Relaxed structures: Sn2Ge2SSe3

In Sn2Ge2SSe3, every Sn atom was replaced by Cu or Pb. Each began in the structure of Sn2Ge2SSe3, and the atoms and the lattice relaxed within its symmetry.

Sn2Ge2SSe3 (Cmmm), unstable to distortion according to a learned potential, relaxed in PBEsol (VASP):
{"group": "Cmmm", "cell": {"a": 8.07, "b": 11.477, "c": 4.036}, "sites": [["Ge", "4i", 0, 0.2488, 0], ["S", "2a", 0, 0, 0], ["Se", "2b", 0, 0.5, 0], ["Se", "4f", 0.25, 0.25, 0.5], ["Sn", "4h", 0.2412, 0, 0.5]]}

Cu2Ge2SSe3 (Cmmm), unstable to distortion according to a learned potential, relaxed in PBEsol (VASP):
{"group": "Cmmm", "cell": {"a": 7.462, "b": 10.256, "c": 3.731}, "sites": [["Cu", "4h", 0.2422, 0, 0.5], ["Ge", "4i", 0, 0.2439, 0], ["S", "2a", 0, 0, 0], ["Se", "2b", 0, 0.5, 0], ["Se", "4f", 0.25, 0.25, 0.5]]}

Pb2Ge2SSe3 (Cmmm), unstable to distortion according to a learned potential, relaxed in PBEsol (VASP):
{"group": "Cmmm", "cell": {"a": 8.212, "b": 11.687, "c": 4.104}, "sites": [["Ge", "4i", 0, 0.2501, 0], ["Pb", "4h", 0.2409, 0, 0.5], ["S", "2a", 0, 0, 0], ["Se", "2b", 0, 0.5, 0], ["Se", "4f", 0.25, 0.25, 0.5]]}

Cu2Ge2SSe3 (Cmmm), held on the lattice of Sn2Ge2SSe3, relaxed in r2SCAN (VASP):
{"group": "Cmmm", "cell": {"a": 8.142, "b": 11.605, "c": 4.085}, "sites": [["Cu", "4h", 0.1724, 0.5, 0.5], ["Ge", "4i", 0, 0.2059, 0], ["S", "2a", 0, 0, 0], ["Se", "2b", 0, 0.5, 0], ["Se", "4f", 0.25, 0.25, 0.5]]}

Cu2Ge2SSe3 (Cmmm), held on the lattice of Sn2Ge2SSe3, relaxed in PBEsol (VASP):
{"group": "Cmmm", "cell": {"a": 8.05, "b": 11.48, "c": 4.045}, "sites": [["Cu", "4h", 0.1862, 0.5, 0.5], ["Ge", "4i", 0, 0.2134, 0], ["S", "2a", 0, 0, 0], ["Se", "2b", 0, 0.5, 0], ["Se", "4f", 0.25, 0.25, 0.5]]}
